Relaxed structures: Ta2TiO6

One point defect at a time was put into Ta2TiO6: Ti vacancy; Ta-on-Ti antisite; Ta vacancy. The perfect cell has 36 atoms. Its lattice was held, and the atoms relaxed.

Ta2TiO6 (P42/mnm), spin-polarized, relaxed in PBEsol (doubtful):
{"group": "P4_2/mnm", "cell": {"a": 4.788, "c": 8.892}, "sites": [["O", "4f", 0.2018, 0.7982, 0.5], ["O", "8j", 0.2038, 0.7962, 0.1676], ["Ta", "4e", 0, 0, 0.3317], ["Ti", "2a", 0, 0, 0]]}

Ta2TiO6 (P42/mnm), spin-polarized, relaxed in r2SCAN+rVV10:
{"group": "P4_2/mnm", "cell": {"a": 4.768, "c": 9.082}, "sites": [["O", "4f", 0.1938, 0.8062, 0.5], ["O", "8j", 0.2031, 0.7969, 0.1719], ["Ta", "4e", 0, 0, 0.3295], ["Ti", "2a", 0, 0, 0]]}

A neutral Ti vacancy in Ta2TiO6 (P42/mnm), 36-atom cell, spin-polarized, relaxed in r2SCAN:
{"group": "Immm", "cell": {"a": 6.76, "b": 6.76, "c": 18.202}, "sites": [["O", "4g", 0, 0.3152, 0], ["O", "4h", 0, 0.307, 0.5], ["O", "8l", 0, 0.2951, 0.3354], ["O", "8l", 0, 0.2981, 0.1652], ["O", "8m", 0.1938, 0, 0.2503], ["O", "8m", 0.2017, 0, 0.4127], ["O", "8m", 0.2135, 0, 0.093], ["Ta", "4i", 0, 0, 0.1579], ["Ta", "4i", 0, 0, 0.3321], ["Ta", "4j", 0, 0.5, 0.0809], ["Ta", "4j", 0, 0.5, 0.4148], ["Ti", "2c", 0, 0, 0.5], ["Ti", "4j", 0, 0.5, 0.2497]]}

A neutral Ti vacancy in Ta2TiO6 (P42/mnm), 36-atom cell, spin-polarized, relaxed in PBEsol (doubtful):
{"group": "Immm", "cell": {"a": 6.771, "b": 6.771, "c": 17.784}, "sites": [["O", "4g", 0, 0.3136, 0], ["O", "4h", 0, 0.2942, 0.5], ["O", "8l", 0, 0.2951, 0.3318], ["O", "8l", 0, 0.2996, 0.1674], ["O", "8m", 0.1965, 0, 0.2498], ["O", "8m", 0.2013, 0, 0.4147], ["O", "8m", 0.2138, 0, 0.0914], ["Ta", "4i", 0, 0, 0.1574], ["Ta", "4i", 0, 0, 0.3321], ["Ta", "4j", 0, 0.5, 0.0818], ["Ta", "4j", 0, 0.5, 0.4178], ["Ti", "2c", 0, 0, 0.5], ["Ti", "4j", 0, 0.5, 0.2532]]}

A neutral Ti vacancy in Ta2TiO6 (P42/mnm), 36-atom cell, spin-polarized, relaxed in r2SCAN+rVV10:
{"group": "Immm", "cell": {"a": 6.743, "b": 6.743, "c": 18.164}, "sites": [["O", "4g", 0, 0.3143, 0], ["O", "4h", 0, 0.3059, 0.5], ["O", "8l", 0, 0.2952, 0.3353], ["O", "8l", 0, 0.298, 0.1654], ["O", "8m", 0.1944, 0, 0.2499], ["O", "8m", 0.2017, 0, 0.4127], ["O", "8m", 0.2129, 0, 0.0921], ["Ta", "4i", 0, 0, 0.1574], ["Ta", "4i", 0, 0, 0.3318], ["Ta", "4j", 0, 0.5, 0.0809], ["Ta", "4j", 0, 0.5, 0.4149], ["Ti", "2c", 0, 0, 0.5], ["Ti", "4j", 0, 0.5, 0.2498]]}

A neutral Ta-on-Ti antisite in Ta2TiO6 (P42/mnm), 36-atom cell, spin-polarized, relaxed in r2SCAN:
{"group": "Immm", "cell": {"a": 6.76, "b": 6.76, "c": 18.202}, "sites": [["O", "4g", 0, 0.2963, 0], ["O", "4h", 0, 0.3111, 0.5], ["O", "8l", 0, 0.283, 0.1595], ["O", "8l", 0, 0.2944, 0.3376], ["O", "8m", 0.2016, 0, 0.0806], ["O", "8m", 0.2044, 0, 0.418], ["O", "8m", 0.2226, 0, 0.2491], ["Ta", "2a", 0, 0, 0], ["Ta", "4i", 0, 0, 0.1793], ["Ta", "4i", 0, 0, 0.3286], ["Ta", "4j", 0, 0.5, 0.0873], ["Ta", "4j", 0, 0.5, 0.4133], ["Ti", "2c", 0, 0, 0.5], ["Ti", "4j", 0, 0.5, 0.2385]]}

A neutral Ta-on-Ti antisite in Ta2TiO6 (P42/mnm), 36-atom cell, spin-polarized, relaxed in PBEsol (doubtful):
{"group": "Immm", "cell": {"a": 6.771, "b": 6.771, "c": 17.784}, "sites": [["O", "4g", 0, 0.2947, 0], ["O", "4h", 0, 0.3042, 0.5], ["O", "8l", 0, 0.2854, 0.1602], ["O", "8l", 0, 0.293, 0.3364], ["O", "8m", 0.2033, 0, 0.4196], ["O", "8m", 0.2037, 0, 0.0811], ["O", "8m", 0.2211, 0, 0.2485], ["Ta", "2a", 0, 0, 0], ["Ta", "4i", 0, 0, 0.177], ["Ta", "4i", 0, 0, 0.3294], ["Ta", "4j", 0, 0.5, 0.0868], ["Ta", "4j", 0, 0.5, 0.4125], ["Ti", "2c", 0, 0, 0.5], ["Ti", "4j", 0, 0.5, 0.241]]}

A neutral Ta-on-Ti antisite in Ta2TiO6 (P42/mnm), 36-atom cell, spin-polarized, relaxed in r2SCAN+rVV10:
{"group": "Immm", "cell": {"a": 6.743, "b": 6.743, "c": 18.164}, "sites": [["O", "4g", 0, 0.2962, 0], ["O", "4h", 0, 0.3101, 0.5], ["O", "8l", 0, 0.2833, 0.1594], ["O", "8l", 0, 0.2945, 0.3373], ["O", "8m", 0.2017, 0, 0.0806], ["O", "8m", 0.2039, 0, 0.4183], ["O", "8m", 0.2228, 0, 0.2488], ["Ta", "2a", 0, 0, 0], ["Ta", "4i", 0, 0, 0.1791], ["Ta", "4i", 0, 0, 0.3284], ["Ta", "4j", 0, 0.5, 0.0872], ["Ta", "4j", 0, 0.5, 0.4132], ["Ti", "2c", 0, 0, 0.5], ["Ti", "4j", 0, 0.5, 0.2386]]}

A neutral Ta vacancy in Ta2TiO6 (P42/mnm), 36-atom cell, spin-polarized, relaxed in r2SCAN:
35
Lattice="-4.7802 4.7802 0 -4.7802 -4.7802 0 4.7802 0 9.1011" pbc="T T T"
Ti 0 0 0.234
O -1.029 1.029 1.296
O -3.751 3.751 1.296
O -3.821 -0.959 1.551
O -5.739 0.959 1.551
Ta -2.39 2.39 1.564
Ta -2.39 -2.39 1.651
O -6.199 -1.419 2.968
Ta -4.78 0 2.981
O -3.361 1.419 2.968
O -3.269 -3.269 3.055
O -1.512 -1.512 3.055
Ti -2.39 -2.39 4.459
O -3.871 -0.91 4.559
O -5.69 0.91 4.559
Ti -2.39 2.39 4.564
O 1.035 -1.035 4.747
O -1.035 1.035 4.747
Ta 0 0 5.874
O -1.453 -1.453 6.097
Ta -4.78 0 6.126
O 1.453 1.453 6.097
O -3.372 1.408 6.169
O -1.408 3.372 6.169
O -0.955 -3.825 7.546
O -3.825 -0.955 7.546
O 0.959 -0.959 7.541
O -0.959 0.959 7.541
Ta -2.39 -2.39 7.563
Ta -2.39 2.39 7.603
O -1.451 -1.451 9.039
O 1.451 1.451 9.039
Ti 0 0 9.053
O -3.323 1.457 9.097
O -1.457 3.323 9.097

A neutral Ta vacancy in Ta2TiO6 (P42/mnm), 36-atom cell, spin-polarized, relaxed in PBEsol (doubtful):
35
Lattice="-4.7879 4.7879 0 -4.7879 -4.7879 0 4.7879 0 8.8919" pbc="T T T"
Ti 0 0 0.249
O -1.027 1.027 1.297
O -3.761 3.761 1.297
O -3.837 -0.951 1.467
O -5.739 0.951 1.467
Ta -2.394 2.394 1.527
Ta -2.394 -2.394 1.58
Ta -4.788 0 2.93
O -3.275 -3.275 3.004
O -1.513 -1.513 3.004
O -6.197 -1.409 2.966
O -3.379 1.409 2.966
Ti -2.394 -2.394 4.371
Ti -2.394 2.394 4.397
O -3.854 -0.934 4.456
O -5.722 0.934 4.456
O 1.048 -1.048 4.607
O -1.048 1.048 4.607
Ta 0 0 5.702
O -1.445 -1.445 5.945
O 1.445 1.445 5.945
Ta -4.788 0 5.991
O -3.375 1.413 5.988
O -1.413 3.375 5.988
O -0.958 -3.83 7.397
Ta -2.394 -2.394 7.43
O -3.83 -0.958 7.397
O 0.949 -0.949 7.407
O -0.949 0.949 7.407
Ta -2.394 2.394 7.392
O -1.416 -1.416 8.84
Ti 0 0 8.81
O 1.416 1.416 8.84
O -3.336 1.452 8.882
O -1.452 3.336 8.882

A neutral Ta vacancy in Ta2TiO6 (P42/mnm), 36-atom cell, spin-polarized, relaxed in r2SCAN+rVV10:
35
Lattice="-4.7679 4.7679 0 -4.7679 -4.7679 0 4.7679 0 9.082" pbc="T T T"
Ti 0 0 0.236
O -1.024 1.024 1.305
O -3.744 3.744 1.305
O -3.812 -0.956 1.54
O -5.724 0.956 1.54
Ta -2.384 -2.384 1.647
Ta -2.384 2.384 1.565
O -6.181 -1.413 2.968
Ta -4.768 0 2.977
O -3.355 1.413 2.968
O -3.264 -3.264 3.05
O -1.504 -1.504 3.05
Ti -2.384 -2.384 4.452
Ti -2.384 2.384 4.549
O -3.858 -0.91 4.552
O -5.678 0.91 4.552
O 1.032 -1.032 4.722
O -1.032 1.032 4.722
Ta 0 0 5.854
O -1.449 -1.449 6.083
Ta -4.768 0 6.114
O 1.449 1.449 6.083
O -3.363 1.405 6.15
O -1.405 3.363 6.15
O -0.952 -3.815 7.539
O -3.815 -0.952 7.539
O 0.956 -0.956 7.522
O -0.956 0.956 7.522
Ta -2.384 -2.384 7.552
Ta -2.384 2.384 7.585
O -1.444 -1.444 9.023
Ti 0 0 9.034
O 1.444 1.444 9.023
O -3.317 1.451 9.077
O -1.451 3.317 9.077
